Relaxed structures from a DFT study of interstitial C in BP (F-43m)

They can include metastable forms and reference structures, such as a clean host or a free molecule. Learned potentials proposed many of the starting structures, and made any amorphous part.

A periodic cell (B27CP27, charge +2), relaxed in r2SCAN:
55
Lattice="-6.8043 0 6.8043 0 6.8043 6.8043 -6.8043 6.8043 0" pbc="T T T"
B -2.296 2.359 0.063
B -4.505 4.505 0.056
B -2.261 0.013 2.265
B -4.516 2.274 2.293
B -6.776 4.491 2.317
P -3.4 3.432 3.406
P -5.681 5.706 3.388
P -7.933 7.953 3.387
B -4.544 0.027 4.55
B -2.277 2.272 4.527
B -6.763 2.366 4.506
B -0.027 4.497 4.507
B -9.072 4.572 4.54
B -4.516 4.599 4.525
B -6.805 6.832 4.534
P -5.657 3.49 5.656
P -7.944 5.71 5.663
P -3.386 5.7 5.685
P -10.214 7.962 5.673
P -5.667 7.95 5.665
P -7.947 10.183 5.664
C -6.775 0.73 6.79
B -4.509 2.363 6.773
B -6.807 4.594 6.808
B -9.078 6.834 6.807
B -4.529 6.831 6.81
B -6.8 9.074 6.811
B -9.121 11.279 6.793
B -6.847 12.92 6.834
P -10.21 5.71 7.935
P -5.668 5.707 7.938
P -7.939 7.953 7.937
P -3.394 7.951 7.937
P -10.217 10.215 7.942
P -7.95 3.493 7.954
P -12.422 8.172 7.954
P -5.661 10.178 7.956
P -8.062 12.273 8.04
B -11.373 6.84 9.042
B -6.846 2.355 9.099
B -9.088 4.595 9.102
B -4.539 4.565 9.072
B -6.802 6.833 9.082
B -9.072 9.085 9.075
P -7.927 5.707 10.216
P -10.204 7.961 10.206
P -5.675 7.957 10.21
P -12.461 10.22 10.195
P -7.951 10.222 10.209
P -10.213 12.5 10.204
B -11.342 9.084 11.345
B -9.03 6.83 11.387
P -7.954 8.153 12.425
P -12.379 12.316 12.373
P -10.201 10.223 12.45

A periodic cell (B27CP27), relaxed in r2SCAN:
55
Lattice="-6.8043 0 6.8043 0 6.8043 6.8043 -6.8043 6.8043 0" pbc="T T T"
B -2.233 4.517 2.283
P -3.404 3.402 3.394
P -5.677 5.695 3.357
P -7.932 7.926 3.372
B -2.242 2.279 4.521
B -9.063 4.539 4.533
B -4.579 4.523 4.515
B -11.303 6.818 4.521
B -6.803 6.806 4.523
B -2.347 6.794 4.5
B -6.795 11.402 4.609
P -3.462 5.66 5.647
P -5.68 3.375 5.675
P -7.926 5.668 5.658
P -5.682 7.948 5.655
P -10.166 7.953 5.658
P -7.949 10.228 5.679
B -11.264 4.5 6.813
B -6.804 4.524 6.803
B -2.374 4.493 6.795
B -9.044 6.807 6.808
B -4.566 6.807 6.804
B -0.647 6.792 6.757
B -11.289 9.094 6.808
B -6.808 9.085 6.803
B -2.314 9.089 6.823
C -12.842 6.695 6.999
P -7.918 3.372 7.926
P -5.684 5.664 7.938
P -7.93 7.947 7.938
P -3.45 7.949 7.94
P -10.227 10.202 7.938
P -5.679 10.235 7.912
P -10.151 5.664 7.951
P -12.252 7.937 7.971
P -8.172 12.396 7.971
B -13.567 9.029 9.042
B -6.826 11.387 9.021
B -4.545 4.54 9.084
B -11.254 6.809 9.124
B -6.808 6.806 9.084
B -2.343 6.819 9.104
B -9.066 9.082 9.077
B -4.567 9.092 9.08
P -7.936 5.68 10.223
P -5.677 7.932 10.214
P -10.192 7.951 10.208
P -12.475 10.216 10.22
P -7.928 10.22 10.185
P -10.219 12.482 10.213
B -11.333 9.079 11.348
B -6.823 9.057 11.346
P -8.119 7.99 12.361
P -10.19 10.209 12.467
P -12.295 12.483 12.502

A periodic cell (B27CP27, atomic moments summing to 1.1 μB), relaxed in r2SCAN:
55
Lattice="-6.8043 0 6.8043 0 6.8043 6.8043 -6.8043 6.8043 0" pbc="T T T"
B -2.193 2.186 0.163
B -4.618 4.612 0.164
B -4.542 2.26 2.287
B -6.811 4.55 2.27
B -9.055 6.795 2.27
P -3.399 3.403 3.395
P -5.671 5.679 3.385
P -7.928 7.935 3.386
B -2.259 2.264 4.522
B -4.539 4.543 4.522
B -6.8 6.807 4.527
P -5.682 3.401 5.632
P -7.989 5.618 5.605
P -3.397 5.683 5.634
P -10.206 7.925 5.632
P -5.592 8.014 5.618
P -7.922 10.209 5.633
B -4.541 2.262 6.763
B -6.828 4.527 6.764
B -2.257 4.543 6.765
B -9.08 6.78 6.765
B -4.514 6.83 6.774
B -6.775 9.092 6.774
P -5.682 5.688 7.855
P -12.476 7.936 7.901
P -7.917 7.925 7.855
P -10.204 10.207 7.873
P -7.935 12.475 7.909
P -7.912 3.406 7.958
P -10.201 5.697 7.959
P -3.384 7.886 7.993
P -5.72 10.222 7.994
B -6.806 2.26 9.05
B -4.552 4.563 8.976
B -6.801 6.805 9.03
B -9.043 9.055 8.976
B -9.064 4.543 9.08
B -11.347 6.802 9.051
P -10.178 7.913 10.088
P -12.497 10.232 10.087
P -7.919 10.194 10.107
P -10.216 12.492 10.108
P -7.922 5.684 10.186
P -5.685 7.922 10.195
B -11.234 9.178 11.064
B -9.119 11.289 11.123
B -9.081 6.824 11.308
B -6.828 9.084 11.314
B -13.586 11.33 11.308
B -11.327 13.583 11.315
C -10.174 10.235 11.49
P -7.962 7.957 12.453
P -12.455 12.45 12.454
P -10.423 9.992 13.111
B -6.806 6.802 13.575

A periodic cell (B27CP27, charge -2), relaxed in r2SCAN:
55
Lattice="-6.8043 0 6.8043 0 6.8043 6.8043 -6.8043 6.8043 0" pbc="T T T"
P -5.978 7.626 1.801
B -4.524 2.281 2.264
B -6.785 4.577 2.271
B -9.031 6.824 2.27
B -4.466 6.768 2.492
B -6.841 9.137 2.482
P -3.397 3.408 3.412
P -5.644 5.648 3.481
P -7.961 7.963 3.48
B -9.065 4.546 4.534
B -2.275 6.809 4.546
B -6.805 11.334 4.544
B -4.539 4.533 4.564
B -6.805 6.804 4.596
B -9.072 9.069 4.564
B -4.519 9.092 4.582
P -5.665 3.415 5.628
P -10.197 7.944 5.625
P -7.949 5.664 5.703
P -3.394 5.66 5.681
P -5.664 7.945 5.696
P -7.947 10.215 5.68
B -4.606 2.201 6.656
B -9.035 2.256 6.808
B -6.787 4.507 6.819
B -11.353 4.576 6.81
B -9.106 6.826 6.819
B -4.521 6.804 6.824
B -6.807 9.088 6.825
B -9.086 11.329 6.842
C -12.444 7.943 7.009
P -5.665 5.66 7.939
P -7.952 7.946 7.94
P -3.379 7.942 7.938
P -10.271 10.144 7.895
P -5.667 10.23 7.936
P -7.851 12.563 7.899
P -7.891 3.36 7.967
P -10.252 5.723 7.969
B -9.074 4.538 9.064
B -6.809 6.803 9.073
B -9.092 9.079 9.075
B -11.338 11.322 9.074
P -7.943 5.669 10.208
P -5.665 7.944 10.18
P -7.938 10.234 10.159
P -10.18 12.476 10.159
P -10.176 7.952 10.261
P -12.461 10.238 10.257
B -4.506 6.792 11.29
B -6.816 9.105 11.29
P -7.954 7.953 12.393
P -12.463 12.457 12.395
P -10.184 10.23 12.5
B -6.692 6.916 13.362

A periodic cell (B27CP27, charge -1, atomic moments summing to 0.5 μB), relaxed in r2SCAN:
55
Lattice="-6.8043 0 6.8043 0 6.8043 6.8043 -6.8043 6.8043 0" pbc="T T T"
P -5.997 7.604 1.855
B -4.521 2.283 2.261
B -2.268 4.537 2.27
B -6.781 4.576 2.267
B -9.035 6.827 2.267
B -4.446 6.757 2.477
B -6.854 9.156 2.473
P -3.397 3.407 3.414
P -5.643 5.636 3.481
P -7.973 7.964 3.48
B -9.064 4.545 4.527
B -4.53 4.531 4.577
B -6.804 6.804 4.592
B -2.269 6.804 4.552
B -9.078 9.076 4.575
B -4.518 9.092 4.578
B -6.806 11.341 4.554
P -5.678 3.413 5.62
P -10.196 7.931 5.619
P -7.948 5.663 5.694
P -3.391 5.664 5.691
P -5.663 7.946 5.694
P -7.946 10.218 5.691
B -4.606 2.195 6.659
B -9.04 2.263 6.808
B -6.791 4.514 6.817
B -11.348 4.571 6.811
B -9.095 6.82 6.817
B -4.524 6.806 6.823
B -6.803 9.087 6.822
B -9.084 11.332 6.845
C -12.462 7.95 7.043
P -5.666 5.662 7.937
P -7.947 7.945 7.937
P -3.381 7.943 7.933
P -10.268 10.145 7.904
P -5.666 10.228 7.936
P -7.854 12.561 7.904
P -7.904 3.376 7.965
P -10.231 5.706 7.967
B -6.808 6.802 9.07
B -9.09 9.075 9.071
B -11.34 11.324 9.07
P -7.94 5.669 10.209
P -5.664 7.946 10.175
P -7.941 10.238 10.15
P -10.177 12.471 10.152
P -10.168 7.955 10.259
P -12.461 10.244 10.256
B -4.501 6.791 11.279
B -6.819 9.108 11.279
P -7.954 7.966 12.385
P -12.448 12.461 12.388
P -10.184 10.232 12.493
B -6.704 6.911 13.357

A periodic cell (B27CP27, charge +1, atomic moments summing to 0.6 μB), relaxed in r2SCAN:
55
Lattice="-6.8043 0 6.8043 0 6.8043 6.8043 -6.8043 6.8043 0" pbc="T T T"
B -4.561 2.28 2.285
B -2.237 4.515 2.291
P -3.404 3.4 3.4
P -5.679 5.68 3.377
P -7.929 7.926 3.378
B -9.064 4.538 4.539
B -4.569 4.52 4.524
B -11.28 6.825 4.513
B -6.803 6.803 4.529
B -2.349 6.788 4.497
B -9.04 9.087 4.522
B -4.54 9.075 4.544
B -6.805 11.393 4.593
P -5.679 3.38 5.675
P -7.926 5.666 5.662
P -3.457 5.66 5.654
P -5.684 7.944 5.661
P -10.153 7.951 5.655
P -7.94 10.224 5.681
B -11.274 4.503 6.835
B -6.803 4.526 6.806
B -2.356 4.494 6.791
B -9.046 6.803 6.808
B -4.565 6.806 6.807
B -0.676 6.785 6.784
B -11.273 9.101 6.792
B -6.806 9.081 6.808
B -2.328 9.1 6.833
C -12.849 6.807 6.86
P -7.926 3.384 7.926
P -5.683 5.667 7.938
P -7.93 7.942 7.938
P -3.451 7.947 7.944
P -10.217 10.203 7.939
P -5.678 10.22 7.927
P -10.15 5.657 7.953
P -12.249 7.978 7.976
P -8.152 12.38 7.999
B -13.585 9.038 9.043
B -6.82 11.36 9.049
B -4.545 4.54 9.079
B -11.271 6.785 9.112
B -6.805 6.806 9.084
B -2.335 6.825 9.107
B -9.068 9.074 9.076
P -7.937 5.683 10.217
P -10.211 7.946 10.2
P -5.677 7.93 10.216
P -12.475 10.215 10.214
P -7.932 10.208 10.199
P -10.211 12.474 10.207
B -6.819 9.051 11.357
P -8.134 8.003 12.371
P -10.205 10.211 12.466
P -12.282 12.459 12.455

A periodic cell (B27CP27), relaxed in r2SCAN:
55
Lattice="-6.8043 0 6.8043 0 6.8043 6.8043 -6.8043 6.8043 0" pbc="T T T"
B -4.519 2.261 2.296
B -0.127 2.332 2.331
B -6.769 4.544 2.277
B -2.281 4.549 2.306
B -9.077 6.785 2.293
P -5.622 5.719 3.346
P -3.401 3.406 3.425
P -7.945 7.921 3.423
B -6.761 6.802 4.522
B -2.287 6.774 4.528
B -6.762 2.23 4.58
B -9.027 4.523 4.557
B -4.533 4.535 4.562
B -11.322 6.802 4.59
B -9.053 9.072 4.554
P -7.859 5.643 5.663
P -3.394 5.65 5.667
P -10.112 7.905 5.683
P -5.635 7.927 5.662
P -7.906 10.195 5.675
P -5.623 3.301 5.775
B -0.2 6.63 6.738
B -11.32 4.54 6.822
B -6.764 4.51 6.842
B -8.975 6.774 6.8
B -4.515 6.788 6.814
B -6.76 9.065 6.811
B -2.286 9.065 6.817
B -9.052 11.324 6.81
B -11.077 9.02 6.96
P -6.406 1.394 7.492
P -10.133 5.66 7.906
P -7.873 7.926 7.948
P -3.399 7.926 7.95
P -5.64 10.203 7.949
P -7.99 3.449 7.958
P -5.631 5.651 7.95
C -11.623 7.96 7.996
P -10.068 10.232 7.987
P -7.988 12.409 7.958
B -11.202 6.891 9.017
B -6.761 6.782 9.097
B -8.967 9.077 9.119
B -11.296 11.319 9.085
P -7.918 5.659 10.215
P -10.12 7.941 10.217
P -5.639 7.921 10.23
P -12.45 10.176 10.184
P -7.857 10.204 10.244
P -10.191 12.458 10.241
B -11.31 9.052 11.329
B -13.577 11.315 11.336
P -7.993 7.908 12.425
P -10.196 10.206 12.466
P -12.482 12.458 12.491

A periodic cell (B27CP27), relaxed in r2SCAN:
55
Lattice="-6.8043 0 6.8043 0 6.8043 6.8043 -6.8043 6.8043 0" pbc="T T T"
C -6.808 6.807 0.801
B -4.525 2.288 2.236
B -6.805 4.511 2.334
B -9.113 6.814 2.342
B -4.494 6.792 2.342
B -6.803 9.098 2.335
P -3.401 3.402 3.398
P -5.657 5.657 3.449
P -7.95 7.95 3.449
B -9.076 4.533 4.542
B -4.532 9.075 4.543
B -4.527 4.514 4.574
B -6.804 6.804 4.567
B -9.08 9.094 4.574
P -5.685 3.367 5.674
P -7.942 5.662 5.674
P -3.386 5.679 5.668
P -10.221 7.929 5.668
P -5.665 7.945 5.674
P -7.922 10.241 5.674
B -6.806 4.519 6.805
B -9.08 6.803 6.805
B -4.527 6.805 6.805
B -11.388 9.012 6.833
B -6.801 9.089 6.805
B -9.025 11.398 6.834
P -7.919 3.365 7.924
P -10.225 5.683 7.929
P -5.664 5.661 7.917
P -7.942 7.947 7.918
P -3.381 7.924 7.929
P -10.207 10.205 7.926
P -5.688 10.243 7.925
P -12.464 7.913 8.153
P -7.949 12.498 8.152
B -9.082 4.515 9.04
B -6.803 6.804 9.042
B -9.074 9.074 9.069
B -11.338 11.338 9.069
P -7.948 5.661 10.147
P -5.659 7.948 10.146
P -10.204 7.943 10.196
P -12.465 10.21 10.201
P -7.946 10.203 10.2
P -10.208 12.469 10.197
B -6.807 4.52 11.272
B -9.112 6.791 11.256
B -4.495 6.818 11.256
B -6.8 9.089 11.27
P -8.027 7.987 12.259
P -12.384 12.428 12.26
P -10.206 10.207 12.478
B -6.802 6.808 12.974
B -9.045 9.036 13.589
B -11.366 11.377 13.59

A periodic cell (B64CP64), relaxed in r2SCAN:
129
Lattice="-9.0723 0 9.0723 0 9.0723 9.0723 -9.0723 9.0723 0" pbc="T T T"
B -4.533 4.533 0.002
B -2.254 4.519 2.269
B -6.821 4.557 2.263
P -3.406 3.4 3.4
P -5.67 5.674 3.397
P -7.94 7.96 3.37
P -10.213 10.186 3.378
B -4.544 0.003 4.541
B -2.258 2.268 4.519
B -4.539 4.537 4.534
B -6.82 6.808 4.515
B -9.075 9.07 4.522
B -4.531 9.066 4.539
B -6.82 2.27 4.551
B -2.254 6.802 4.554
P -5.669 3.401 5.67
P -7.943 5.67 5.663
P -3.407 5.671 5.671
P -10.204 7.936 5.66
P -5.689 7.938 5.656
P -12.46 10.206 5.658
P -7.945 10.206 5.659
P -10.204 12.477 5.666
B -6.819 4.523 6.801
B -2.259 4.551 6.803
B -13.587 6.797 6.799
B -9.077 6.8 6.799
B -4.571 6.793 6.79
B -15.797 9.073 6.761
B -11.331 9.072 6.797
B -6.818 9.071 6.796
B -2.359 9.062 6.766
B -9.072 11.344 6.798
B -4.558 11.345 6.8
B -13.579 11.351 6.791
P -10.203 5.661 7.936
P -5.688 5.658 7.936
P -12.456 7.934 7.934
P -7.945 7.934 7.934
P -3.464 7.928 7.929
P -14.689 10.216 7.924
P -10.202 10.207 7.935
P -5.693 10.21 7.932
P -12.46 12.484 7.936
P -7.945 12.483 7.936
P -7.938 3.381 7.953
P -10.212 14.765 7.957
B -9.074 4.522 9.071
B -4.543 4.53 9.068
B -15.78 6.754 9.063
B -11.33 6.797 9.072
B -6.819 6.796 9.071
B -2.377 6.755 9.064
C -17.361 8.98 9.146
B -13.575 9.071 9.072
B -9.073 9.071 9.072
B -4.574 9.073 9.073
B -0.654 9.085 9.074
B -11.331 11.345 9.071
B -6.818 11.347 9.072
B -15.798 11.382 9.066
B -2.363 11.383 9.081
B -9.075 13.621 9.072
P -10.209 3.377 10.189
P -12.456 5.656 10.207
P -7.945 5.659 10.207
P -14.685 7.923 10.216
P -10.202 7.934 10.209
P -5.695 7.933 10.21
P -16.789 10.198 10.205
P -12.456 10.208 10.209
P -7.945 10.208 10.208
P -3.465 10.217 10.217
P -14.709 12.489 10.21
P -10.204 12.481 10.207
P -5.689 12.488 10.205
P -12.522 14.713 10.21
P -7.939 14.773 10.18
P -10.453 16.944 10.277
B -9.071 6.798 11.345
B -4.565 6.797 11.348
B -11.329 9.07 11.347
B -6.819 9.073 11.348
B -18.128 11.268 11.272
B -13.587 11.342 11.346
B -9.075 11.344 11.344
B -15.876 13.598 11.334
B -11.345 13.611 11.337
B -9.095 15.919 11.296
B -13.573 6.792 11.35
B -15.783 9.075 11.387
B -2.379 9.08 11.392
B -4.573 11.354 11.352
P -17.009 12.443 12.447
P -10.202 5.664 12.48
P -12.456 7.935 12.487
P -7.945 7.935 12.484
P -14.698 10.207 12.501
P -10.203 10.207 12.481
P -5.69 10.207 12.487
P -12.467 12.477 12.478
P -7.943 12.481 12.474
P -14.759 14.733 12.48
P -10.208 14.755 12.46
P -12.523 17.007 12.503
B -9.075 9.072 13.621
B -15.873 11.332 13.601
B -11.342 11.338 13.613
B -18.138 13.603 13.606
B -13.611 13.607 13.609
B -9.08 13.614 13.602
B -15.875 15.879 13.615
B -11.346 15.879 13.602
P -12.509 10.207 14.723
P -14.756 12.475 14.736
P -10.203 12.471 14.745
P -12.465 14.737 14.738
P -14.709 17.005 14.724
P -10.205 7.954 14.77
P -7.94 10.187 14.764
P -17.008 14.762 14.766
B -9.085 11.32 15.899
B -15.871 13.611 15.88
B -11.343 13.602 15.878
B -18.122 15.935 15.942
P -10.418 10.294 16.932
P -12.511 12.494 17.012
P -14.698 14.713 17.006
P -16.788 16.999 17.011

A periodic cell (B64CP64, charge -1, atomic moments summing to 0.5 μB), relaxed in r2SCAN:
129
Lattice="-9.0723 0 9.0723 0 9.0723 9.0723 -9.0723 9.0723 0" pbc="T T T"
P -8.244 9.918 1.87
B -2.236 0.034 2.263
B -4.522 2.276 2.258
B -6.797 4.551 2.257
B -9.041 6.843 2.263
B -6.709 9.017 2.487
B -9.131 11.448 2.49
P -3.397 3.401 3.411
P -5.673 5.678 3.41
P -7.911 7.891 3.494
P -10.256 10.236 3.492
B -4.532 4.543 4.529
B -11.329 6.815 4.527
B -6.796 6.772 4.593
B -9.072 9.076 4.579
B -4.513 9.075 4.576
B -11.374 11.35 4.594
B -6.791 11.358 4.579
B -9.069 13.633 4.575
P -5.667 3.406 5.654
P -7.939 5.661 5.677
P -3.401 5.673 5.674
P -10.207 7.938 5.69
P -5.66 7.933 5.697
P -12.483 10.207 5.678
P -7.933 10.212 5.698
P -10.213 12.486 5.697
B -4.527 2.266 6.779
B -6.807 4.546 6.78
B -9.071 6.797 6.815
B -4.527 6.802 6.823
B -11.348 9.075 6.816
B -6.797 9.074 6.822
B -9.072 11.349 6.822
B -11.343 13.62 6.823
P -7.946 3.421 7.861
P -10.204 5.66 7.945
P -5.674 5.657 7.938
P -12.485 7.94 7.945
P -7.935 7.934 7.946
P -3.385 7.942 7.939
P -14.722 10.198 7.859
P -10.211 10.211 7.947
P -5.657 10.209 7.946
P -12.488 12.471 7.937
P -7.936 12.487 7.947
P -10.204 14.76 7.942
B -6.886 2.183 8.897
B -11.305 2.255 9.064
B -13.597 4.547 9.069
B -9.056 4.514 9.066
B -15.888 6.836 9.062
B -11.346 6.799 9.075
B -6.8 6.797 9.075
B -13.63 9.09 9.065
B -9.073 9.072 9.074
B -4.521 9.074 9.074
B -11.349 11.346 9.076
B -6.796 11.348 9.073
B -13.646 13.572 9.082
B -9.071 13.625 9.075
B -11.308 15.911 9.083
C -17.011 10.194 9.304
P -10.169 3.378 10.228
P -12.475 5.672 10.221
P -7.934 5.655 10.203
P -10.209 7.935 10.205
P -5.66 7.936 10.202
P -14.774 7.981 10.224
P -12.49 10.211 10.205
P -7.935 10.211 10.202
P -3.383 10.212 10.199
P -14.827 12.39 10.186
P -10.21 12.485 10.202
P -5.66 12.485 10.203
P -12.472 14.744 10.187
P -7.935 14.763 10.202
P -10.095 17.126 10.18
B -11.327 4.526 11.34
B -13.623 6.822 11.339
B -9.072 6.796 11.331
B -11.35 9.073 11.332
B -6.799 9.072 11.331
B -13.633 11.332 11.342
B -9.073 11.347 11.331
B -15.886 13.588 11.342
B -11.344 13.622 11.333
B -13.596 15.875 11.332
P -10.196 14.77 12.446
P -12.448 17.02 12.448
P -10.201 5.667 12.479
P -12.48 7.945 12.478
P -7.937 7.933 12.459
P -10.212 10.209 12.459
P -5.659 10.21 12.457
P -12.485 12.479 12.456
P -7.935 12.488 12.456
P -14.737 14.733 12.456
P -14.695 10.214 12.553
P -17.005 12.526 12.552
B -11.344 6.803 13.598
B -6.802 6.792 13.587
B -9.073 9.072 13.586
B -4.516 9.074 13.582
B -11.353 11.344 13.588
B -6.799 11.348 13.583
B -13.607 13.611 13.605
B -9.073 13.63 13.582
P -10.209 7.936 14.722
P -12.47 10.207 14.744
P -7.934 10.21 14.706
P -10.215 12.495 14.694
P -17.012 14.746 14.743
P -12.468 14.749 14.731
P -14.722 17.002 14.693
P -14.729 12.488 14.767
B -9.072 6.787 15.84
B -11.356 9.072 15.842
B -6.774 9.055 15.801
B -9.089 11.371 15.802
B -13.592 11.346 15.888
B -15.872 13.624 15.887
B -11.334 13.613 15.864
B -13.605 15.883 15.864
P -10.231 10.225 16.899
P -16.989 16.977 16.895
P -12.452 12.479 17.016
P -14.738 14.762 17.015
B -8.985 9.146 17.861

A periodic cell (B64CP64, charge +1, atomic moments summing to 0.5 μB), relaxed in r2SCAN:
129
Lattice="-9.0723 0 9.0723 0 9.0723 9.0723 -9.0723 9.0723 0" pbc="T T T"
B -4.537 4.537 0.011
B -6.813 4.548 2.272
B -2.258 4.522 2.273
P -3.406 3.401 3.403
P -5.668 5.671 3.403
P -7.939 7.951 3.389
P -10.21 10.188 3.389
B -4.539 0.008 4.54
B -6.812 2.27 4.549
B -2.26 2.27 4.525
B -4.537 4.537 4.538
B -6.814 6.802 4.526
B -9.073 9.07 4.53
B -4.537 9.062 4.537
B -6.803 11.333 4.532
B -9.07 13.607 4.537
B -2.258 6.801 4.552
P -5.668 3.401 5.673
P -7.942 5.665 5.666
P -3.406 5.671 5.673
P -10.203 7.933 5.668
P -5.687 7.936 5.662
P -12.458 10.205 5.663
P -7.944 10.207 5.666
P -10.204 12.478 5.668
B -6.813 4.525 6.803
B -2.26 4.549 6.803
B -13.588 6.8 6.803
B -9.071 6.799 6.802
B -4.568 6.792 6.793
B -15.788 9.088 6.76
B -11.329 9.072 6.801
B -6.817 9.069 6.8
B -2.362 9.057 6.759
B -9.074 11.343 6.802
B -4.56 11.342 6.802
B -13.574 11.355 6.791
B -6.802 13.611 6.811
P -10.204 5.664 7.936
P -5.687 5.66 7.939
P -12.454 7.933 7.936
P -7.945 7.936 7.938
P -3.461 7.927 7.93
P -14.68 10.219 7.926
P -10.202 10.206 7.939
P -5.694 10.209 7.936
P -12.458 12.483 7.941
P -7.943 12.479 7.937
P -7.938 3.388 7.951
P -10.209 14.756 7.957
B -9.073 4.528 9.072
B -4.539 4.534 9.065
B -15.787 6.757 9.088
B -11.329 6.798 9.075
B -6.817 6.797 9.072
B -2.364 6.755 9.061
C -17.373 9.063 9.081
B -13.573 9.071 9.074
B -9.073 9.071 9.074
B -4.573 9.071 9.074
B -0.669 9.072 9.071
B -11.329 11.345 9.073
B -6.818 11.346 9.075
B -15.789 11.386 9.057
B -2.363 11.386 9.087
B -9.073 13.614 9.075
P -10.21 3.386 10.19
P -12.457 5.659 10.209
P -7.944 5.663 10.21
P -14.682 7.924 10.221
P -10.202 7.936 10.21
P -5.694 7.933 10.212
P -16.783 10.236 10.238
P -12.454 10.208 10.212
P -7.945 10.207 10.21
P -3.462 10.215 10.218
P -14.705 12.494 10.213
P -10.203 12.478 10.212
P -5.687 12.483 10.208
P -12.516 14.714 10.213
P -7.938 14.756 10.194
P -10.426 16.926 10.292
B -9.074 6.799 11.346
B -4.561 6.799 11.346
B -11.329 9.07 11.348
B -6.818 9.073 11.348
B -18.138 11.286 11.288
B -13.588 11.342 11.345
B -9.072 11.344 11.347
B -15.875 13.602 11.335
B -11.344 13.609 11.339
B -9.084 15.896 11.321
B -13.574 6.79 11.356
B -15.788 9.057 11.389
B -2.364 9.084 11.39
B -4.568 11.353 11.354
P -10.204 5.665 12.481
P -12.457 7.936 12.487
P -7.943 7.934 12.482
P -14.704 10.209 12.499
P -10.204 10.208 12.481
P -5.687 10.206 12.485
P -17.006 12.454 12.457
P -12.467 12.476 12.481
P -7.941 12.478 12.48
P -14.754 14.734 12.481
P -10.21 14.745 12.472
P -12.517 17.004 12.502
B -9.073 9.073 13.617
B -11.344 11.336 13.613
B -13.61 13.607 13.611
B -9.078 13.608 13.61
B -15.874 15.881 13.614
B -11.344 15.879 13.608
P -12.516 10.209 14.719
P -14.755 12.477 14.738
P -10.209 12.47 14.747
P -12.467 14.736 14.74
P -14.706 17.005 14.723
P -10.209 7.955 14.76
P -7.938 10.194 14.757
P -17.005 14.759 14.762
B -9.082 11.32 15.898
B -11.344 13.604 15.882
B -18.137 15.927 15.93
P -10.423 10.292 16.927
P -12.517 12.498 17.008
P -14.705 14.718 17.008
P -16.783 16.98 16.982

A periodic cell (B27CP27, charge +1, net moment 1 μB), relaxed in HSE06:
55
Lattice="-6.8043 0 6.8043 0 6.8043 6.8043 -6.8043 6.8043 0" pbc="T T T"
B -4.469 4.501 0.031
B -4.559 2.282 2.288
B -2.238 4.517 2.288
P -3.399 3.401 3.399
P -5.679 5.681 3.38
P -7.93 7.926 3.38
B -9.062 4.538 4.538
B -4.568 4.518 4.522
B -11.277 6.827 4.511
B -6.804 6.804 4.53
B -2.352 6.785 4.497
B -9.042 9.085 4.523
B -4.545 9.076 4.544
B -6.807 11.394 4.595
P -5.678 3.383 5.676
P -7.925 5.665 5.661
P -3.46 5.659 5.655
P -10.152 7.949 5.657
P -5.684 7.944 5.661
P -7.942 10.223 5.681
B -6.803 4.527 6.806
B -2.358 4.494 6.79
B -9.041 6.803 6.809
B -4.567 6.805 6.808
B -0.676 6.785 6.784
B -11.27 9.103 6.79
B -6.807 9.081 6.806
B -2.329 9.101 6.834
C -12.851 6.809 6.859
P -7.925 3.385 7.926
P -10.15 5.66 7.949
P -5.684 5.666 7.939
P -7.928 7.944 7.938
P -3.454 7.946 7.944
P -10.217 10.205 7.944
P -5.678 10.216 7.926
P -12.244 7.98 7.979
P -8.156 12.374 8.004
B -13.587 9.036 9.043
B -4.548 4.54 9.08
B -11.269 6.784 9.116
B -6.807 6.804 9.083
B -2.336 6.826 9.107
B -9.066 9.074 9.075
B -6.815 11.359 9.051
P -7.937 5.682 10.217
P -5.678 7.929 10.213
P -10.21 7.952 10.201
P -12.48 10.216 10.214
P -7.931 10.207 10.198
P -10.211 12.47 10.205
B -6.814 9.053 11.356
P -8.137 8.009 12.364
P -10.204 10.209 12.461
P -12.279 12.458 12.453

A periodic cell (B27CP27), relaxed in HSE06:
55
Lattice="-6.8043 0 6.8043 0 6.8043 6.8043 -6.8043 6.8043 0" pbc="T T T"
B -2.233 4.517 2.283
P -3.404 3.402 3.394
P -5.677 5.695 3.357
P -7.932 7.926 3.372
B -2.242 2.279 4.521
B -9.063 4.539 4.533
B -4.579 4.523 4.515
B -11.303 6.818 4.521
B -6.803 6.806 4.523
B -2.347 6.794 4.5
B -6.795 11.402 4.609
P -3.462 5.66 5.647
P -5.68 3.375 5.675
P -7.926 5.668 5.658
P -5.682 7.948 5.655
P -10.166 7.953 5.658
P -7.949 10.228 5.679
B -11.264 4.5 6.813
B -6.804 4.524 6.803
B -2.374 4.493 6.795
B -9.044 6.807 6.808
B -4.566 6.807 6.804
B -0.647 6.792 6.757
B -11.289 9.094 6.808
B -6.808 9.085 6.803
B -2.314 9.089 6.823
C -12.842 6.695 6.999
P -7.918 3.372 7.926
P -5.684 5.664 7.938
P -7.93 7.947 7.938
P -3.45 7.949 7.94
P -10.227 10.202 7.938
P -5.679 10.235 7.912
P -10.151 5.664 7.951
P -12.252 7.937 7.971
P -8.172 12.396 7.971
B -13.567 9.029 9.042
B -6.826 11.387 9.021
B -4.545 4.54 9.084
B -11.254 6.809 9.124
B -6.808 6.806 9.084
B -2.343 6.819 9.104
B -9.066 9.082 9.077
B -4.567 9.092 9.08
P -7.936 5.68 10.223
P -5.677 7.932 10.214
P -10.192 7.951 10.208
P -12.475 10.216 10.22
P -7.928 10.22 10.185
P -10.219 12.482 10.213
B -11.333 9.079 11.348
B -6.823 9.057 11.346
P -8.119 7.99 12.361
P -10.19 10.209 12.467
P -12.295 12.483 12.502
